Relaxed structures: YSi2

In YSi2, one Y atom in 10 was replaced by Ti, Ce or Er. All runs used one cell of 30 atoms, in which the atoms and the lattice relaxed.

YSi2 (I41/amd), relaxed in r2SCAN+rVV10 (our DFT code):
{"group": "I4_1/amd", "origin": 2, "cell": {"a": 3.977, "c": 14.444}, "sites": [["Si", "8e", 0, 0.25, 0.2925], ["Y", "4a", 0, 0.25, 0.875]]}

YSi2 (I41/amd), relaxed in HSE12s (our DFT code):
{"group": "I4_1/amd", "origin": 2, "cell": {"a": 3.958, "c": 14.572}, "sites": [["Si", "8e", 0, 0.25, 0.2928], ["Y", "4a", 0, 0.25, 0.875]]}

Ti substituting for Y in YSi2 (I41/amd), 1 in 10, relaxed in r2SCAN (our DFT code):
30
Lattice="-3.8689 -7.885 0 -7.7446 3.9459 0 -5.8068 -1.9695 -7.4138" pbc="T T T"
Y -11.626 -7.9 -7.301
Y -15.473 -3.924 -7.301
Y -7.743 -3.942 -7.347
Si -13.549 -5.912 -6.169
Si -13.509 -1.957 -6.231
Si -9.721 -1.982 -6.231
Si -9.698 -5.88 -6.118
Si -5.787 -2.004 -6.118
Si -9.677 -7.885 -4.885
Si -5.712 -4 -4.89
Si -13.481 -3.899 -4.935
Si -9.774 -3.884 -4.89
Si -9.749 -0.04 -4.935
Ti -11.615 -1.969 -4.293
Y -11.652 -5.919 -3.663
Y -7.733 -5.891 -3.732
Y -7.753 -1.994 -3.732
Y -3.833 -1.966 -3.663
Si -5.725 -7.75 -2.537
Si -5.745 -4.057 -2.505
Si -9.74 -3.828 -2.505
Si -9.761 -0.135 -2.537
Si -5.808 0 -2.506
Si -7.743 -3.942 -1.216
Si -7.788 -0.007 -1.231
Si -3.829 0.007 -1.231
Si -3.868 -4.019 -1.111
Si -11.617 -3.866 -1.111
Y -5.814 -1.983 -0.067
Y -5.802 1.983 -0.067

Ti substituting for Y in YSi2 (I41/amd), 1 in 10, relaxed in PBEsol (our DFT code):
30
Lattice="-3.8306 -7.7389 0 -7.6683 3.873 0 -5.7495 -1.933 -7.438" pbc="T T T"
Y -7.666 -3.869 -7.391
Y -11.511 -7.755 -7.299
Y -15.321 -3.849 -7.299
Si -9.634 -1.951 -6.273
Si -13.367 -1.915 -6.273
Si -13.416 -5.802 -6.223
Si -9.61 -5.774 -6.152
Si -5.723 -1.965 -6.152
Si -9.582 -7.739 -4.877
Si -5.646 -3.922 -4.889
Si -13.347 -3.83 -4.947
Si -9.686 -3.816 -4.889
Si -9.654 -0.036 -4.947
Ti -11.5 -1.933 -4.248
Y -11.546 -5.812 -3.658
Y -7.673 -5.77 -3.749
Y -7.66 -1.969 -3.749
Y -3.786 -1.926 -3.658
Si -5.649 -7.554 -2.566
Si -9.683 -0.184 -2.566
Si -5.675 -4.01 -2.513
Si -9.658 -3.728 -2.513
Si -5.751 0 -2.501
Si -7.666 -3.869 -1.235
Si -7.729 -0.018 -1.244
Si -3.773 0.018 -1.244
Si -3.824 -3.96 -1.105
Si -11.509 -3.779 -1.105
Y -5.754 -1.946 -0.083
Y -5.748 1.946 -0.083

Ti substituting for Y in YSi2 (I41/amd), 1 in 10, relaxed in r2SCAN+rVV10 (our DFT code):
30
Lattice="-3.8639 -7.8576 0 -7.7342 3.9321 0 -5.7991 -1.9628 -7.3967" pbc="T T T"
Y -11.611 -7.873 -7.285
Y -15.452 -3.91 -7.285
Y -7.733 -3.929 -7.338
Si -13.532 -5.892 -6.159
Si -13.489 -1.951 -6.217
Si -9.71 -1.975 -6.217
Si -9.687 -5.86 -6.107
Si -5.778 -1.998 -6.107
Si -9.664 -7.858 -4.873
Si -5.703 -3.986 -4.877
Si -13.463 -3.887 -4.923
Si -9.762 -3.871 -4.877
Si -9.736 -0.039 -4.923
Ti -11.6 -1.963 -4.255
Y -11.638 -5.899 -3.651
Y -7.726 -5.868 -3.723
Y -7.739 -1.99 -3.723
Y -3.827 -1.959 -3.651
Si -5.715 -7.716 -2.533
Si -5.738 -4.045 -2.498
Si -9.727 -3.812 -2.498
Si -9.75 -0.142 -2.533
Si -5.801 0 -2.498
Si -7.733 -3.929 -1.216
Si -7.779 -0.009 -1.232
Si -3.822 0.009 -1.232
Si -3.863 -4.008 -1.112
Si -11.602 -3.85 -1.112
Y -5.805 -1.976 -0.069
Y -5.796 1.976 -0.069

Ti substituting for Y in YSi2 (I41/amd), 1 in 10, relaxed in HSE12s (our DFT code):
30
Lattice="-3.8533 -7.7756 0 -7.7071 3.8881 0 -5.7802 -1.9437 -7.4922" pbc="T T T"
Y -11.575 -7.796 -7.35
Y -15.401 -3.871 -7.35
Y -7.708 -3.89 -7.442
Si -13.488 -5.833 -6.253
Si -9.681 -1.963 -6.312
Si -13.441 -1.928 -6.312
Si -9.662 -5.802 -6.196
Si -5.753 -1.977 -6.196
Si -13.411 -3.843 -4.976
Si -9.711 -0.048 -4.976
Si -9.634 -7.777 -4.916
Si -5.674 -3.946 -4.925
Si -9.742 -3.833 -4.925
Ti -11.561 -1.945 -4.329
Y -7.708 -5.801 -3.78
Y -7.707 -1.978 -3.78
Y -11.609 -5.842 -3.68
Y -3.806 -1.937 -3.68
Si -5.696 -7.613 -2.565
Si -9.719 -0.166 -2.565
Si -5.71 -4.024 -2.529
Si -9.705 -3.755 -2.529
Si -5.781 -0.002 -2.529
Si -7.755 -0.024 -1.252
Si -3.808 0.021 -1.252
Si -7.708 -3.89 -1.248
Si -3.847 -3.987 -1.125
Si -11.568 -3.792 -1.125
Y -5.785 -1.96 -0.089
Y -5.777 1.957 -0.089

Ti substituting for Y in YSi2 (I41/amd), 1 in 10, relaxed in HSE06 (our DFT code):
30
Lattice="-3.8523 -7.7662 0 -7.7045 3.8831 0 -5.7784 -1.9416 -7.5147" pbc="T T T"
Y -7.705 -3.885 -7.468
Y -11.571 -7.787 -7.371
Y -15.396 -3.866 -7.371
Si -13.484 -5.827 -6.277
Si -9.68 -1.962 -6.332
Si -13.435 -1.925 -6.332
Si -9.66 -5.797 -6.216
Si -5.751 -1.973 -6.216
Si -13.408 -3.841 -4.992
Si -9.707 -0.046 -4.992
Si -9.632 -7.768 -4.927
Si -5.674 -3.939 -4.938
Si -9.736 -3.831 -4.938
Ti -11.558 -1.943 -4.321
Y -7.706 -5.794 -3.792
Y -7.705 -1.976 -3.792
Y -11.607 -5.835 -3.689
Y -3.804 -1.935 -3.689
Si -5.693 -7.603 -2.576
Si -9.718 -0.167 -2.576
Si -5.706 -4.019 -2.539
Si -9.704 -3.751 -2.539
Si -5.779 -0.002 -2.534
Si -7.705 -3.885 -1.257
Si -7.754 -0.026 -1.256
Si -3.804 0.023 -1.256
Si -3.846 -3.983 -1.128
Si -11.565 -3.787 -1.128
Y -5.782 -1.958 -0.091
Y -5.776 1.954 -0.091

Ti substituting for Y in YSi2 (I41/amd), 1 in 10, relaxed in optB88-vdW (CP2K):
30
Lattice="-3.8716 -7.7933 0 -7.7417 3.896 0 -5.8066 -1.9487 -7.6126" pbc="T T T"
Y -7.743 -3.899 -7.57
Y -11.627 -7.813 -7.475
Y -15.472 -3.882 -7.475
Si -13.55 -5.848 -6.364
Si -9.724 -1.972 -6.41
Si -13.504 -1.93 -6.41
Si -9.706 -5.819 -6.314
Si -5.78 -1.979 -6.314
Si -9.679 -7.796 -4.995
Si -13.481 -3.859 -5.05
Si -9.772 -3.853 -4.995
Si -5.714 -3.945 -4.995
Si -9.747 -0.043 -5.05
Ti -11.614 -1.951 -4.345
Y -7.746 -5.817 -3.84
Y -7.741 -1.981 -3.84
Y -11.658 -5.856 -3.74
Y -3.828 -1.942 -3.74
Si -5.727 -7.642 -2.619
Si -5.738 -4.024 -2.577
Si -9.748 -3.774 -2.577
Si -9.759 -0.155 -2.619
Si -5.807 -0.002 -2.565
Si -7.743 -3.899 -1.266
Si -7.792 -0.022 -1.264
Si -3.823 0.017 -1.264
Si -3.864 -3.988 -1.15
Si -11.622 -3.81 -1.15
Y -5.813 -1.964 -0.085
Y -5.802 1.959 -0.085

Ce substituting for Y in YSi2 (I41/amd), 1 in 10, relaxed in r2SCAN (our DFT code):
{"group": "I-4", "cell": {"a": 8.998, "c": 14.246}, "sites": [["Ce", "2d", 0, 0.5, 0.75], ["Si", "4e", 0, 0, 0.083], ["Si", "4f", 0, 0.5, 0.1669], ["Si", "8g", 0.0998, 0.7, 0.417], ["Si", "8g", 0.0999, 0.7005, 0.5826], ["Si", "8g", 0.1001, 0.1995, 0.6665], ["Si", "8g", 0.1003, 0.2002, 0.8333], ["Y", "2b", 0, 0, 0.5], ["Y", "8g", 0.1001, 0.7003, 0.0001], ["Y", "8g", 0.1002, 0.2002, 0.25]]}

Ce substituting for Y in YSi2 (I41/amd), 1 in 10, relaxed in PBEsol (our DFT code):
{"group": "I-4", "cell": {"a": 8.827, "c": 14.423}, "sites": [["Ce", "2d", 0, 0.5, 0.75], ["Si", "4e", 0, 0, 0.0821], ["Si", "4f", 0, 0.5, 0.1681], ["Si", "8g", 0.0994, 0.6999, 0.4183], ["Si", "8g", 0.0997, 0.6998, 0.5819], ["Si", "8g", 0.0999, 0.2003, 0.8322], ["Si", "8g", 0.1004, 0.1995, 0.6673], ["Y", "2b", 0, 0, 0.5], ["Y", "8g", 0.1001, 0.7005, 0.0003], ["Y", "8g", 0.1007, 0.2003, 0.2499]]}

Ce substituting for Y in YSi2 (I41/amd), 1 in 10, relaxed in r2SCAN+rVV10 (our DFT code):
{"group": "I-4", "cell": {"a": 8.962, "c": 14.253}, "sites": [["Ce", "2d", 0, 0.5, 0.75], ["Si", "4e", 0, 0, 0.0829], ["Si", "4f", 0, 0.5, 0.1671], ["Si", "8g", 0.0997, 0.7, 0.4171], ["Si", "8g", 0.0999, 0.7004, 0.5825], ["Si", "8g", 0.1001, 0.1995, 0.6666], ["Si", "8g", 0.1002, 0.2002, 0.8331], ["Y", "2b", 0, 0, 0.5], ["Y", "8g", 0.1001, 0.7004, 0.0002], ["Y", "8g", 0.1003, 0.2002, 0.25]]}

Ce substituting for Y in YSi2 (I41/amd), 1 in 10, relaxed in HSE12s (our DFT code):
{"group": "I-4", "cell": {"a": 8.927, "c": 14.309}, "sites": [["Ce", "2d", 0, 0.5, 0.75], ["Si", "4e", 0, 0, 0.0826], ["Si", "4f", 0, 0.5, 0.1676], ["Si", "8g", 0.099, 0.2009, 0.667], ["Si", "8g", 0.0996, 0.7003, 0.5809], ["Si", "8g", 0.1001, 0.7004, 0.4161], ["Si", "8g", 0.1003, 0.2017, 0.8338], ["Y", "2b", 0, 0, 0.5], ["Y", "8g", 0.1, 0.7, 0.0007], ["Y", "8g", 0.1004, 0.1993, 0.2502]]}

Ce substituting for Y in YSi2 (I41/amd), 1 in 10, relaxed in HSE06 (our DFT code):
{"group": "I-4", "cell": {"a": 8.777, "c": 14.796}, "sites": [["Ce", "2d", 0, 0.5, 0.75], ["Si", "4e", 0, 0, 0.0815], ["Si", "4f", 0, 0.5, 0.1693], ["Si", "8g", 0.0978, 0.2009, 0.6679], ["Si", "8g", 0.0995, 0.7006, 0.4167], ["Si", "8g", 0.1002, 0.2016, 0.8324], ["Si", "8g", 0.1004, 0.7003, 0.5793], ["Y", "2b", 0, 0, 0.5], ["Y", "8g", 0.0996, 0.6995, 0.0008], ["Y", "8g", 0.101, 0.1999, 0.2501]]}

Ce substituting for Y in YSi2 (I41/amd), 1 in 10, relaxed in optB88-vdW (CP2K):
{"group": "I-4", "cell": {"a": 8.944, "c": 14.601}, "sites": [["Ce", "2d", 0, 0.5, 0.75], ["Si", "4e", 0, 0, 0.0819], ["Si", "4f", 0, 0.5, 0.1681], ["Si", "8g", 0.0992, 0.6994, 0.4184], ["Si", "8g", 0.1002, 0.7007, 0.5817], ["Si", "8g", 0.1007, 0.1982, 0.6668], ["Si", "8g", 0.1008, 0.1991, 0.8323], ["Y", "2b", 0, 0, 0.5], ["Y", "8g", 0.0999, 0.7004, 0], ["Y", "8g", 0.1005, 0.2006, 0.2497]]}
